Relaxed structures: ScGe2SbSe5

In ScGe2SbSe5, every Sc atom was replaced by Ga or In. Each began in the structure of ScGe2SbSe5, and the atoms and the lattice relaxed within its symmetry.

ScGe2SbSe5 (P3m1), relaxed in optPBE-vdW (VASP):
{"group": "P3m1", "cell": {"a": 3.931, "c": 17.807}, "sites": [["Ge", "1a", 0, 0, 0.3395], ["Ge", "1a", 0, 0, 0.6602], ["Sb", "1c", "2/3", "1/3", 0.8939], ["Sc", "1b", "1/3", "2/3", 0.1068], ["Se", "1a", 0, 0, 0.0111], ["Se", "1b", "1/3", "2/3", 0.4159], ["Se", "1b", "1/3", "2/3", 0.803], ["Se", "1c", "2/3", "1/3", 0.1843], ["Se", "1c", "2/3", "1/3", 0.5853]]}

ScGe2SbSe5 (P3m1), relaxed in optB88-vdW (SIESTA):
{"group": "P3m1", "cell": {"a": 3.959, "c": 17.634}, "sites": [["Ge", "1a", 0, 0, 0.3394], ["Ge", "1a", 0, 0, 0.6579], ["Sb", "1c", "2/3", "1/3", 0.8939], ["Sc", "1b", "1/3", "2/3", 0.109], ["Se", "1a", 0, 0, 0.0136], ["Se", "1b", "1/3", "2/3", 0.4174], ["Se", "1b", "1/3", "2/3", 0.8013], ["Se", "1c", "2/3", "1/3", 0.1861], ["Se", "1c", "2/3", "1/3", 0.5814]]}

GaGe2SbSe5 (P3m1), relaxed in r2SCAN+rVV10 (our DFT code):
{"group": "P3m1", "cell": {"a": 3.837, "c": 16.945}, "sites": [["Ga", "1b", "1/3", "2/3", 0.1135], ["Ge", "1a", 0, 0, 0.3318], ["Ge", "1a", 0, 0, 0.6615], ["Sb", "1c", "2/3", "1/3", 0.8988], ["Se", "1a", 0, 0, 0.0135], ["Se", "1b", "1/3", "2/3", 0.4104], ["Se", "1b", "1/3", "2/3", 0.801], ["Se", "1c", "2/3", "1/3", 0.1861], ["Se", "1c", "2/3", "1/3", 0.5833]]}

GaGe2SbSe5 (P3m1), relaxed in rVV10 (our DFT code):
{"group": "P3m1", "cell": {"a": 3.953, "c": 16.818}, "sites": [["Ga", "1b", "1/3", "2/3", 0.1174], ["Ge", "1a", 0, 0, 0.3343], ["Ge", "1a", 0, 0, 0.6575], ["Sb", "1c", "2/3", "1/3", 0.8969], ["Se", "1a", 0, 0, 0.0124], ["Se", "1b", "1/3", "2/3", 0.4139], ["Se", "1b", "1/3", "2/3", 0.7974], ["Se", "1c", "2/3", "1/3", 0.1923], ["Se", "1c", "2/3", "1/3", 0.5779]]}

GaGe2SbSe5 (P3m1), relaxed in optPBE-vdW (VASP):
{"group": "P3m1", "cell": {"a": 3.924, "c": 17.265}, "sites": [["Ga", "1b", "1/3", "2/3", 0.1138], ["Ge", "1a", 0, 0, 0.3321], ["Ge", "1a", 0, 0, 0.6602], ["Sb", "1c", "2/3", "1/3", 0.8995], ["Se", "1a", 0, 0, 0.0125], ["Se", "1b", "1/3", "2/3", 0.4102], ["Se", "1b", "1/3", "2/3", 0.8029], ["Se", "1c", "2/3", "1/3", 0.1865], ["Se", "1c", "2/3", "1/3", 0.5823]]}

GaGe2SbSe5 (P3m1), relaxed in optB88-vdW (SIESTA):
{"group": "P3m1", "cell": {"a": 3.967, "c": 17.096}, "sites": [["Ga", "1b", "1/3", "2/3", 0.1159], ["Ge", "1a", 0, 0, 0.3328], ["Ge", "1a", 0, 0, 0.6582], ["Sb", "1c", "2/3", "1/3", 0.8987], ["Se", "1a", 0, 0, 0.0128], ["Se", "1b", "1/3", "2/3", 0.4121], ["Se", "1b", "1/3", "2/3", 0.8006], ["Se", "1c", "2/3", "1/3", 0.1899], ["Se", "1c", "2/3", "1/3", 0.579]]}

InGe2SbSe5 (P3m1), relaxed in r2SCAN+rVV10 (our DFT code):
{"group": "P3m1", "cell": {"a": 3.929, "c": 16.884}, "sites": [["Ge", "1a", 0, 0, 0.3394], ["Ge", "1a", 0, 0, 0.6613], ["In", "1b", "1/3", "2/3", 0.1118], ["Sb", "1c", "2/3", "1/3", 0.8902], ["Se", "1a", 0, 0, 0.0056], ["Se", "1b", "1/3", "2/3", 0.4161], ["Se", "1b", "1/3", "2/3", 0.7958], ["Se", "1c", "2/3", "1/3", 0.1942], ["Se", "1c", "2/3", "1/3", 0.5856]]}

InGe2SbSe5 (P3m1), relaxed in rVV10 (our DFT code):
{"group": "P3m1", "cell": {"a": 4.033, "c": 16.828}, "sites": [["Ge", "1a", 0, 0, 0.3414], ["Ge", "1a", 0, 0, 0.6559], ["In", "1b", "1/3", "2/3", 0.1154], ["Sb", "1c", "2/3", "1/3", 0.8893], ["Se", "1a", 0, 0, 0.0061], ["Se", "1b", "1/3", "2/3", 0.4191], ["Se", "1b", "1/3", "2/3", 0.7936], ["Se", "1c", "2/3", "1/3", 0.2002], ["Se", "1c", "2/3", "1/3", 0.5788]]}

InGe2SbSe5 (P3m1), relaxed in optPBE-vdW (VASP):
{"group": "P3m1", "cell": {"a": 4.009, "c": 17.244}, "sites": [["Ge", "1a", 0, 0, 0.3396], ["Ge", "1a", 0, 0, 0.6594], ["In", "1b", "1/3", "2/3", 0.1121], ["Sb", "1c", "2/3", "1/3", 0.8917], ["Se", "1a", 0, 0, 0.005], ["Se", "1b", "1/3", "2/3", 0.4158], ["Se", "1b", "1/3", "2/3", 0.7982], ["Se", "1c", "2/3", "1/3", 0.1943], ["Se", "1c", "2/3", "1/3", 0.5838]]}

InGe2SbSe5 (P3m1), relaxed in optB88-vdW (SIESTA):
{"group": "P3m1", "cell": {"a": 4.043, "c": 17.148}, "sites": [["Ge", "1a", 0, 0, 0.3402], ["Ge", "1a", 0, 0, 0.6571], ["In", "1b", "1/3", "2/3", 0.1135], ["Sb", "1c", "2/3", "1/3", 0.8917], ["Se", "1a", 0, 0, 0.0064], ["Se", "1b", "1/3", "2/3", 0.4174], ["Se", "1b", "1/3", "2/3", 0.797], ["Se", "1c", "2/3", "1/3", 0.1963], ["Se", "1c", "2/3", "1/3", 0.5805]]}

GaGe2SbSe5 (P3m1), held on the lattice of ScGe2SbSe5, relaxed in r2SCAN+rVV10 (our DFT code):
{"group": "P3m1", "cell": {"a": 3.865, "c": 17.367}, "sites": [["Ga", "1b", "1/3", "2/3", 0.1109], ["Ge", "1a", 0, 0, 0.3313], ["Ge", "1a", 0, 0, 0.6622], ["Sb", "1c", "2/3", "1/3", 0.9011], ["Se", "1a", 0, 0, 0.0129], ["Se", "1b", "1/3", "2/3", 0.4078], ["Se", "1b", "1/3", "2/3", 0.8069], ["Se", "1c", "2/3", "1/3", 0.1808], ["Se", "1c", "2/3", "1/3", 0.5861]]}

GaGe2SbSe5 (P3m1), held on the lattice of ScGe2SbSe5, relaxed in rVV10 (our DFT code):
{"group": "P3m1", "cell": {"a": 3.953, "c": 17.261}, "sites": [["Ga", "1b", "1/3", "2/3", 0.1153], ["Ge", "1a", 0, 0, 0.3339], ["Ge", "1a", 0, 0, 0.6583], ["Sb", "1c", "2/3", "1/3", 0.8984], ["Se", "1a", 0, 0, 0.012], ["Se", "1b", "1/3", "2/3", 0.4121], ["Se", "1b", "1/3", "2/3", 0.8014], ["Se", "1c", "2/3", "1/3", 0.1883], ["Se", "1c", "2/3", "1/3", 0.5804]]}

GaGe2SbSe5 (P3m1), held on the lattice of ScGe2SbSe5, relaxed in optPBE-vdW (VASP):
{"group": "P3m1", "cell": {"a": 3.931, "c": 17.807}, "sites": [["Ga", "1b", "1/3", "2/3", 0.1105], ["Ge", "1a", 0, 0, 0.3323], ["Ge", "1a", 0, 0, 0.6613], ["Sb", "1c", "2/3", "1/3", 0.9016], ["Se", "1a", 0, 0, 0.0118], ["Se", "1b", "1/3", "2/3", 0.4083], ["Se", "1b", "1/3", "2/3", 0.8083], ["Se", "1c", "2/3", "1/3", 0.1804], ["Se", "1c", "2/3", "1/3", 0.5856]]}

GaGe2SbSe5 (P3m1), held on the lattice of ScGe2SbSe5, relaxed in optB88-vdW (SIESTA):
{"group": "P3m1", "cell": {"a": 3.959, "c": 17.626}, "sites": [["Ga", "1b", "1/3", "2/3", 0.1128], ["Ge", "1a", 0, 0, 0.3327], ["Ge", "1a", 0, 0, 0.6602], ["Sb", "1c", "2/3", "1/3", 0.9001], ["Se", "1a", 0, 0, 0.012], ["Se", "1b", "1/3", "2/3", 0.4104], ["Se", "1b", "1/3", "2/3", 0.8046], ["Se", "1c", "2/3", "1/3", 0.1845], ["Se", "1c", "2/3", "1/3", 0.5827]]}
